Relaxed structures: Cu2ZnGeSe4

A uniaxial stress strained Cu2ZnGeSe4 along [110]. Positive strain is tensile. The atoms and the rest of the lattice relaxed, so that the only stress is the imposed one.

Cu2ZnGeSe4 (I-42m), relaxed in GAM (VASP):
{"group": "I-42m", "cell": {"a": 5.754, "c": 11.601}, "sites": [["Cu", "4d", 0, 0.5, 0.25], ["Ge", "2b", 0, 0, 0.5], ["Se", "8i", 0.2414, 0.2414, 0.6264], ["Zn", "2a", 0, 0, 0]]}

Cu2ZnGeSe4 (I-42m), relaxed in r2SCAN+rVV10 (our DFT code):
{"group": "I-42m", "cell": {"a": 5.553, "c": 11.136}, "sites": [["Cu", "4d", 0, 0.5, 0.25], ["Ge", "2b", 0, 0, 0.5], ["Se", "8i", 0.2453, 0.2453, 0.6293], ["Zn", "2a", 0, 0, 0]]}

Cu2ZnGeSe4 (I-42m), relaxed in HSE06 (our DFT code):
{"group": "I-42m", "cell": {"a": 5.599, "c": 11.283}, "sites": [["Cu", "4d", 0, 0.5, 0.25], ["Ge", "2b", 0, 0, 0.5], ["Se", "8i", 0.2423, 0.2423, 0.6269], ["Zn", "2a", 0, 0, 0]]}

Cu2ZnGeSe4 (I-42m), relaxed in HISS+SOC (our DFT code):
{"group": "I-42m", "cell": {"a": 5.563, "c": 11.262}, "sites": [["Cu", "4d", 0, 0.5, 0.25], ["Ge", "2b", 0, 0, 0.5], ["Se", "8i", 0.2418, 0.2418, 0.6257], ["Zn", "2a", 0, 0, 0]]}

Cu2ZnGeSe4 (I-42m), +1% uniaxial strain along [110], relaxed in r2SCAN (our DFT code):
{"group": "Fmm2", "cell": {"a": 7.89, "b": 7.969, "c": 11.122}, "sites": [["Cu", "8b", 0.25, 0.25, 0.2493], ["Ge", "4a", 0, 0, 0.4998], ["Se", "8c", 0, 0.2447, 0.3712], ["Se", "8d", 0.2449, 0, 0.6297], ["Zn", "4a", 0, 0, 0.9998]]}

Cu2ZnGeSe4 (I-42m), +1% uniaxial strain along [110], relaxed in PBEsol (our DFT code):
{"group": "Fmm2", "cell": {"a": 7.857, "b": 7.938, "c": 11.016}, "sites": [["Cu", "8b", 0.25, 0.25, 0.2492], ["Ge", "4a", 0, 0, 0.4998], ["Se", "8c", 0, 0.2465, 0.3694], ["Se", "8d", 0.2468, 0, 0.6316], ["Zn", "4a", 0, 0, 0.9997]]}

Cu2ZnGeSe4 (I-42m), +1% uniaxial strain along [110], relaxed in GAM (VASP):
{"group": "Fmm2", "cell": {"a": 8.137, "b": 8.219, "c": 11.541}, "sites": [["Cu", "8b", 0.25, 0.25, 0.2495], ["Ge", "4a", 0, 0, 0.4997], ["Se", "8c", 0, 0.241, 0.3738], ["Se", "8d", 0.2413, 0, 0.6269], ["Zn", "4a", 0, 0, 0.0001]]}

Cu2ZnGeSe4 (I-42m), +1% uniaxial strain along [110], relaxed in HSE06 (our DFT code):
{"group": "Fmm2", "cell": {"a": 7.919, "b": 7.998, "c": 11.22}, "sites": [["Cu", "8b", 0.25, 0.25, 0.2493], ["Ge", "4a", 0, 0, 0.4998], ["Se", "8c", 0, 0.2418, 0.3734], ["Se", "8d", 0.2423, 0, 0.6276], ["Zn", "4a", 0, 0, 0.9998]]}

Cu2ZnGeSe4 (I-42m), +1% uniaxial strain along [110], relaxed in HISS+SOC (our DFT code):
{"group": "Fmm2", "cell": {"a": 7.867, "b": 7.946, "c": 11.197}, "sites": [["Cu", "8b", 0.25, 0.25, 0.2492], ["Ge", "4a", 0, 0, 0.4998], ["Se", "8c", 0, 0.2413, 0.3746], ["Se", "8d", 0.2418, 0, 0.6263], ["Zn", "4a", 0, 0, 0.9998]]}

Cu2ZnGeSe4 (I-42m), +2% uniaxial strain along [110], relaxed in r2SCAN (our DFT code):
{"group": "Fmm2", "cell": {"a": 7.891, "b": 8.048, "c": 11.054}, "sites": [["Cu", "8b", 0.25, 0.25, 0.2486], ["Ge", "4a", 0, 0, 0.4995], ["Se", "8c", 0, 0.2444, 0.3715], ["Se", "8d", 0.2448, 0, 0.6304], ["Zn", "4a", 0, 0, 0.9996]]}

Cu2ZnGeSe4 (I-42m), +2% uniaxial strain along [110], relaxed in PBEsol (our DFT code):
{"group": "Fmm2", "cell": {"a": 7.856, "b": 8.017, "c": 10.949}, "sites": [["Cu", "8b", 0.25, 0.25, 0.2484], ["Ge", "4a", 0, 0, 0.4995], ["Se", "8c", 0, 0.2463, 0.3698], ["Se", "8d", 0.2467, 0, 0.6324], ["Zn", "4a", 0, 0, 0.9994]]}

Cu2ZnGeSe4 (I-42m), +2% uniaxial strain along [110], relaxed in GAM (VASP):
{"group": "Fmm2", "cell": {"a": 8.139, "b": 8.301, "c": 11.481}, "sites": [["Cu", "8b", 0.25, 0.25, 0.249], ["Ge", "4a", 0, 0, 0.4993], ["Se", "8c", 0, 0.2406, 0.3739], ["Se", "8d", 0.2412, 0, 0.6274], ["Zn", "4a", 0, 0, 0.0002]]}

Cu2ZnGeSe4 (I-42m), +2% uniaxial strain along [110], relaxed in HSE06 (our DFT code):
{"group": "Fmm2", "cell": {"a": 7.921, "b": 8.077, "c": 11.153}, "sites": [["Cu", "8b", 0.25, 0.25, 0.2485], ["Ge", "4a", 0, 0, 0.4996], ["Se", "8c", 0, 0.2413, 0.3737], ["Se", "8d", 0.2423, 0, 0.6282], ["Zn", "4a", 0, 0, 0.9996]]}

Cu2ZnGeSe4 (I-42m), +2% uniaxial strain along [110], relaxed in HISS+SOC (our DFT code):
{"group": "Fmm2", "cell": {"a": 7.868, "b": 8.024, "c": 11.132}, "sites": [["Cu", "8b", 0.25, 0.25, 0.2485], ["Ge", "4a", 0, 0, 0.4996], ["Se", "8c", 0, 0.2409, 0.3749], ["Se", "8d", 0.2418, 0, 0.6269], ["Zn", "4a", 0, 0, 0.9996]]}

Cu2ZnGeSe4 (I-42m), +3% uniaxial strain along [110], relaxed in r2SCAN (our DFT code):
{"group": "Fmm2", "cell": {"a": 7.893, "b": 8.127, "c": 10.986}, "sites": [["Cu", "8b", 0.25, 0.25, 0.2479], ["Ge", "4a", 0, 0, 0.4991], ["Se", "8c", 0, 0.2442, 0.3718], ["Se", "8d", 0.2447, 0, 0.6311], ["Zn", "4a", 0, 0, 0.9995]]}

Cu2ZnGeSe4 (I-42m), +3% uniaxial strain along [110], relaxed in PBEsol (our DFT code):
{"group": "Fmm2", "cell": {"a": 7.857, "b": 8.095, "c": 10.877}, "sites": [["Cu", "8b", 0.25, 0.25, 0.2477], ["Ge", "4a", 0, 0, 0.4991], ["Se", "8c", 0, 0.2461, 0.37], ["Se", "8d", 0.2466, 0, 0.6331], ["Zn", "4a", 0, 0, 0.9993]]}

Cu2ZnGeSe4 (I-42m), +3% uniaxial strain along [110], relaxed in GAM (VASP):
{"group": "Fmm2", "cell": {"a": 8.14, "b": 8.382, "c": 11.421}, "sites": [["Cu", "8b", 0.25, 0.25, 0.2485], ["Ge", "4a", 0, 0, 0.4988], ["Se", "8c", 0, 0.2402, 0.374], ["Se", "8d", 0.241, 0, 0.6279], ["Zn", "4a", 0, 0, 0.0003]]}

Cu2ZnGeSe4 (I-42m), +3% uniaxial strain along [110], relaxed in r2SCAN+rVV10 (our DFT code):
{"group": "Fmm2", "cell": {"a": 7.857, "b": 8.089, "c": 10.924}, "sites": [["Cu", "8b", 0.25, 0.25, 0.2478], ["Ge", "4a", 0, 0, 0.4992], ["Se", "8c", 0, 0.2444, 0.3716], ["Se", "8d", 0.2451, 0, 0.6313], ["Zn", "4a", 0, 0, 0.9993]]}

Cu2ZnGeSe4 (I-42m), +3% uniaxial strain along [110], relaxed in HSE06 (our DFT code):
{"group": "Fmm2", "cell": {"a": 7.922, "b": 8.156, "c": 11.085}, "sites": [["Cu", "8b", 0.25, 0.25, 0.2478], ["Ge", "4a", 0, 0, 0.4993], ["Se", "8c", 0, 0.2408, 0.374], ["Se", "8d", 0.2421, 0, 0.6288], ["Zn", "4a", 0, 0, 0.9996]]}

Cu2ZnGeSe4 (I-42m), +3% uniaxial strain along [110], relaxed in HISS+SOC (our DFT code):
{"group": "Fmm2", "cell": {"a": 7.869, "b": 8.103, "c": 11.066}, "sites": [["Cu", "8b", 0.25, 0.25, 0.2478], ["Ge", "4a", 0, 0, 0.4993], ["Se", "8c", 0, 0.2404, 0.3752], ["Se", "8d", 0.2417, 0, 0.6275], ["Zn", "4a", 0, 0, 0.9996]]}

Cu2ZnGeSe4 (I-42m), +3% uniaxial strain along [110], other dimensions held, relaxed in r2SCAN (our DFT code):
{"group": "Fmm2", "cell": {"a": 7.89, "b": 8.127, "c": 11.191}, "sites": [["Cu", "8b", 0.25, 0.25, 0.248], ["Ge", "4a", 0, 0, 0.4992], ["Se", "8c", 0, 0.2441, 0.3721], ["Se", "8d", 0.2447, 0, 0.6305], ["Zn", "4a", 0, 0, 0.9995]]}

Cu2ZnGeSe4 (I-42m), +3% uniaxial strain along [110], other dimensions held, relaxed in PBEsol (our DFT code):
{"group": "Fmm2", "cell": {"a": 7.86, "b": 8.095, "c": 11.083}, "sites": [["Cu", "8b", 0.25, 0.25, 0.2479], ["Ge", "4a", 0, 0, 0.4992], ["Se", "8c", 0, 0.246, 0.3703], ["Se", "8d", 0.2465, 0, 0.6326], ["Zn", "4a", 0, 0, 0.9993]]}

Cu2ZnGeSe4 (I-42m), +3% uniaxial strain along [110], other dimensions held, relaxed in GAM (VASP):
{"group": "Fmm2", "cell": {"a": 8.138, "b": 8.382, "c": 11.602}, "sites": [["Cu", "8b", 0.25, 0.25, 0.2486], ["Ge", "4a", 0, 0, 0.4988], ["Se", "8c", 0, 0.24, 0.3745], ["Se", "8d", 0.2409, 0, 0.6272], ["Zn", "4a", 0, 0, 0.0004]]}

Cu2ZnGeSe4 (I-42m), +3% uniaxial strain along [110], other dimensions held, relaxed in HSE06 (our DFT code):
{"group": "Fmm2", "cell": {"a": 7.919, "b": 8.156, "c": 11.286}, "sites": [["Cu", "8b", 0.25, 0.25, 0.2478], ["Ge", "4a", 0, 0, 0.4993], ["Se", "8c", 0, 0.2405, 0.3746], ["Se", "8d", 0.2418, 0, 0.628], ["Zn", "4a", 0, 0, 0.9997]]}

Cu2ZnGeSe4 (I-42m), +3% uniaxial strain along [110], other dimensions held, relaxed in HISS+SOC (our DFT code):
{"group": "Fmm2", "cell": {"a": 7.867, "b": 8.103, "c": 11.262}, "sites": [["Cu", "8b", 0.25, 0.25, 0.2479], ["Ge", "4a", 0, 0, 0.4994], ["Se", "8c", 0, 0.2401, 0.3758], ["Se", "8d", 0.2416, 0, 0.6268], ["Zn", "4a", 0, 0, 0.9996]]}
